Monoclinic CaTiGe2O7 from first principles

The starting structure is a calculated one from the Alexandria database (agm002230591).

How was it computed?
We optimised the atoms and lattice with plane-wave HSE06 in VASP, keeping the symmetry. We then ran LAK (VASP) on the result. For comparison we relaxed it with r2SCAN (VASP) and the machine-learned potential MACE-MPA-0.

Computing times, on virtual CPUs of a shared AMD EPYC server
Method | k-points | One run
HSE06 (VASP) | 3×3×3 | 11 min on 16 CPUs
r2SCAN (VASP) | 5×5×5 | 4.2 min on 4 CPUs
LAK (VASP) | 5×5×5 | 10 min on 1 CPU
r2SCANh (VASP) | 3×3×3 | 7.1 min on 16 CPUs
HSE06+BSE (VASP) | 4×4×5 | 24 min on 16 CPUs
MACE-MPA-0 | n/a | under 1 s on 1 CPU
One run is the wall time to compute the 11-atom cell from scratch, at fixed geometry with those k-points, plus any analysis of its bands, orbitals and charges, which differs between methods. Semilocal runs correct the energies, forces and stresses of HSE06 (VASP) for a coarse k-mesh, and a single run's time leaves them out. The time of a method with +BSE in its name includes its semilocal bands and screening, but not the run whose gap it borrows.

The HSE06 k-mesh is coarse, which can put its gap about 0.05 eV off.

Where are the atoms?
The crystal is monoclinic (C2). Its primitive cell in POSCAR format:
CaTiGe2O7
1.0
-5.4488 0 -0.0094
1.1245 -5.3314 -0.0094
0.5524 0.681 4.6959
O Ca Ti Ge
7 1 1 2
Direct
0.809 0.191 0.5
0.3241 0.8951 0.2626
0.1049 0.6759 0.7374
0.7165 0.6195 0.2323
0.3805 0.2835 0.7677
0.5899 0.8494 0.8065
0.1506 0.4101 0.1935
0.0001 0.9999 0
0.4006 0.5994 0
0.946 0.4965 0.4232
0.5035 0.054 0.5768

Ca has 4 O at 2.25 to 2.26 Å; Ti has 6 O at 1.91 to 2.07 Å; Ge has 4 O at 1.72 to 1.78 Å.

What does the calculation predict?
Property | HSE06 | r2SCAN | MACE-MPA-0 | LAK
Band gap (eV) | 4.99 | 3.60 | n/a | 3.81
Formation energy (eV/atom) | −2.480 | −2.581 | −2.501 | n/a
Volume per atom (Å³) | 12.40 | 12.44 | 12.81 | n/a
Harmonic-mean hole mass (m_e) | n/a | 2.08 | n/a | n/a

In HSE06 the valence edge is mainly O p. Excitons were added by the Bethe-Salpeter equation (HSE06+BSE, in VASP), on PBEsol bands moved rigidly to the gap of HSE06. In tests, such excitons' binding energies lay up to 35% above those of published calculations. The ions are held still. In a polar crystal their screening weakens the real binding, at times severalfold if it is well under 1 eV. The equation's k-mesh and limited bands can put its refractive index 5% off, or 10% near the absorption edge. HSE06's gap is often 1 to 3 eV too narrow in a wide-gap crystal, and about 1 eV in a thin film, which puts the excitons too low by as much, and an index up to 15% too high. In HSE06+BSE, the lowest direct exciton's binding energy is 1.18 eV, the lowest bright exciton's energy is 3.95 eV and the mean refractive index at 589 nm is 2.10. The binding energy counts from the smallest direct gap, and that exciton is dark or weak.

What is known of its stability?
At 0 K, MACE-MPA-0 finds it unstable against strain.